Relaxed structures: WIr

In WIr, every W atom was replaced by Nb or Mo. Each began in the structure of WIr, and the atoms and the lattice relaxed within its symmetry.

NbIr (Pmma), unstable to distortion according to a learned potential, relaxed in PBEsol (VASP):
{"group": "Pmma", "cell": {"a": 4.558, "b": 2.818, "c": 4.869}, "sites": [["Ir", "2f", 0.25, 0.5, 0.3134], ["Nb", "2e", 0.25, 0, 0.8079]]}

NbIr (Pmma), held on the lattice of WIr, relaxed in PBEsol (VASP):
{"group": "Pmma", "cell": {"a": 4.44, "b": 2.761, "c": 4.811}, "sites": [["Ir", "2f", 0.25, 0.5, 0.316], ["Nb", "2e", 0.25, 0, 0.8125]]}
